Relaxed structures: Sc4AlN5

In Sc4AlN5, every Al atom was replaced by Ga or Y. Each began in the structure of Sc4AlN5, and the atoms and the lattice relaxed within its symmetry.

Sc4AlN5 (C2/m), relaxed in LDA (VASP):
{"group": "C2/m", "cell": {"a": 10.221, "b": 3.087, "c": 7.557, "beta": 119.15}, "sites": [["Al", "2a", 0, 0, 0], ["N", "2c", 0, 0, 0.5], ["N", "4i", 0.094, 0.5, 0.9062], ["N", "4i", 0.197, 0, 0.2924], ["Sc", "4i", 0.1003, 0.5, 0.397], ["Sc", "4i", 0.1998, 0, 0.8032]]}

Sc4GaN5 (C2/m), relaxed in PBE (our DFT code):
{"group": "C2/m", "cell": {"a": 10.445, "b": 3.162, "c": 7.726, "beta": 118.82}, "sites": [["Ga", "2a", 0, 0, 0], ["N", "2c", 0, 0, 0.5], ["N", "4i", 0.0976, 0.5, 0.9033], ["N", "4i", 0.2018, 0, 0.3003], ["Sc", "4i", 0.0997, 0.5, 0.3968], ["Sc", "4i", 0.2005, 0, 0.8013]]}

Sc4GaN5 (C2/m), relaxed in LDA (VASP):
{"group": "C2/m", "cell": {"a": 10.262, "b": 3.109, "c": 7.59, "beta": 118.79}, "sites": [["Ga", "2a", 0, 0, 0], ["N", "2c", 0, 0, 0.5], ["N", "4i", 0.097, 0.5, 0.9037], ["N", "4i", 0.2018, 0, 0.2999], ["Sc", "4i", 0.1003, 0.5, 0.3973], ["Sc", "4i", 0.1996, 0, 0.8015]]}

Sc4YN5 (C2/m), relaxed in LDA (CP2K):
{"group": "C2/m", "cell": {"a": 10.586, "b": 3.191, "c": 7.831, "beta": 119.48}, "sites": [["N", "2c", 0, 0, 0.5], ["N", "4i", 0.1045, 0.5, 0.8927], ["N", "4i", 0.2047, 0, 0.309], ["Sc", "4i", 0.1015, 0.5, 0.405], ["Sc", "4i", 0.1969, 0, 0.7949], ["Y", "2a", 0, 0, 0]]}
